Relaxed structures: MgZnTe2

A uniaxial stress strained MgZnTe2 along [100]. Positive strain is tensile. Indices refer to the conventional cell of the ordered crystal (Pmn21). On the cubic axes of the simpler crystal in which Mg and Zn aren't told apart, [100] is of the type <110>. The atoms and the rest of the lattice relaxed, so that the only stress is the imposed one.

MgZnTe2 (Pmn21), relaxed in HSE06 (VASP):
{"group": "Pmn2_1", "cell": {"a": 4.44, "b": 8.939, "c": 6.301}, "sites": [["Mg", "2a", 0, 0.6307, 0.001], ["Te", "2a", 0, 0.3668, 0.7645], ["Te", "2a", 0, 0.8831, 0.738], ["Zn", "2a", 0, 0.118, 0.9983]]}

MgZnTe2 (Pmn21), +1% uniaxial strain along [100], relaxed in HSE06 (VASP):
{"group": "Pmn2_1", "cell": {"a": 4.484, "b": 8.938, "c": 6.265}, "sites": [["Mg", "2a", 0, 0.6308, 0.002], ["Te", "2a", 0, 0.3669, 0.7636], ["Te", "2a", 0, 0.8831, 0.7371], ["Zn", "2a", 0, 0.118, 0.9989]]}

MgZnTe2 (Pmn21), +1% uniaxial strain along [100], relaxed in PBEsol (Quantum ESPRESSO):
{"group": "Pmn2_1", "cell": {"a": 4.443, "b": 8.885, "c": 6.209}, "sites": [["Mg", "2a", 0, 0.6321, 0.0012], ["Te", "2a", 0, 0.3653, 0.7666], ["Te", "2a", 0, 0.8849, 0.7348], ["Zn", "2a", 0, 0.1168, 0.999]]}

MgZnTe2 (Pmn21), +1% uniaxial strain along [100], relaxed in r2SCAN (VASP):
{"group": "Pmn2_1", "cell": {"a": 4.477, "b": 8.924, "c": 6.248}, "sites": [["Mg", "2a", 0, 0.631, 0.0021], ["Te", "2a", 0, 0.3659, 0.7649], ["Te", "2a", 0, 0.8836, 0.736], ["Zn", "2a", 0, 0.1167, 0.9988]]}

MgZnTe2 (Pmn21), +2% uniaxial strain along [100], relaxed in HSE06 (VASP):
{"group": "Pmn2_1", "cell": {"a": 4.529, "b": 8.935, "c": 6.231}, "sites": [["Mg", "2a", 0, 0.6308, 0.0032], ["Te", "2a", 0, 0.367, 0.7628], ["Te", "2a", 0, 0.8829, 0.7363], ["Zn", "2a", 0, 0.1178, 0.9994]]}

MgZnTe2 (Pmn21), +2% uniaxial strain along [100], relaxed in PBEsol (Quantum ESPRESSO):
{"group": "Pmn2_1", "cell": {"a": 4.487, "b": 8.884, "c": 6.171}, "sites": [["Mg", "2a", 0, 0.6322, 0.0024], ["Te", "2a", 0, 0.3655, 0.7658], ["Te", "2a", 0, 0.8849, 0.7339], ["Zn", "2a", 0, 0.1168, 0.9996]]}

MgZnTe2 (Pmn21), +2% uniaxial strain along [100], relaxed in r2SCAN (VASP):
{"group": "Pmn2_1", "cell": {"a": 4.521, "b": 8.927, "c": 6.206}, "sites": [["Mg", "2a", 0, 0.6313, 0.0032], ["Te", "2a", 0, 0.3662, 0.764], ["Te", "2a", 0, 0.8836, 0.7353], ["Zn", "2a", 0, 0.1171, 0.9992]]}

MgZnTe2 (Pmn21), +3% uniaxial strain along [100], relaxed in HSE06 (VASP):
{"group": "Pmn2_1", "cell": {"a": 4.573, "b": 8.935, "c": 6.192}, "sites": [["Mg", "2a", 0, 0.6309, 0.0043], ["Te", "2a", 0, 0.3671, 0.762], ["Te", "2a", 0, 0.8828, 0.7355], ["Zn", "2a", 0, 0.1178, 0.9999]]}

MgZnTe2 (Pmn21), +3% uniaxial strain along [100], relaxed in PBEsol (Quantum ESPRESSO):
{"group": "Pmn2_1", "cell": {"a": 4.531, "b": 8.883, "c": 6.132}, "sites": [["Mg", "2a", 0, 0.6323, 0.0036], ["Te", "2a", 0, 0.3656, 0.7649], ["Te", "2a", 0, 0.8848, 0.733], ["Zn", "2a", 0, 0.1168, 0.0001]]}

MgZnTe2 (Pmn21), +3% uniaxial strain along [100], relaxed in r2SCAN (VASP):
{"group": "Pmn2_1", "cell": {"a": 4.565, "b": 8.925, "c": 6.171}, "sites": [["Mg", "2a", 0, 0.6311, 0.0045], ["Te", "2a", 0, 0.3661, 0.7633], ["Te", "2a", 0, 0.8832, 0.7343], ["Zn", "2a", 0, 0.1164, 0.9995]]}

MgZnTe2 (Pmn21), +3% uniaxial strain along [100], other dimensions held, relaxed in HSE06 (VASP):
{"group": "Pmn2_1", "cell": {"a": 4.573, "b": 8.939, "c": 6.301}, "sites": [["Mg", "2a", 0, 0.6311, 0.0045], ["Te", "2a", 0, 0.3673, 0.7622], ["Te", "2a", 0, 0.8829, 0.7357], ["Zn", "2a", 0, 0.118, 0.9993]]}

MgZnTe2 (Pmn21), +3% uniaxial strain along [100], other dimensions held, relaxed in PBEsol (Quantum ESPRESSO):
{"group": "Pmn2_1", "cell": {"a": 4.531, "b": 8.887, "c": 6.246}, "sites": [["Mg", "2a", 0, 0.6325, 0.0039], ["Te", "2a", 0, 0.3656, 0.7652], ["Te", "2a", 0, 0.8848, 0.733], ["Zn", "2a", 0, 0.1167, 0.9995]]}

MgZnTe2 (Pmn21), +3% uniaxial strain along [100], other dimensions held, relaxed in r2SCAN (VASP):
{"group": "Pmn2_1", "cell": {"a": 4.565, "b": 8.925, "c": 6.284}, "sites": [["Mg", "2a", 0, 0.6312, 0.0047], ["Te", "2a", 0, 0.3661, 0.7634], ["Te", "2a", 0, 0.8833, 0.7345], ["Zn", "2a", 0, 0.1164, 0.9992]]}
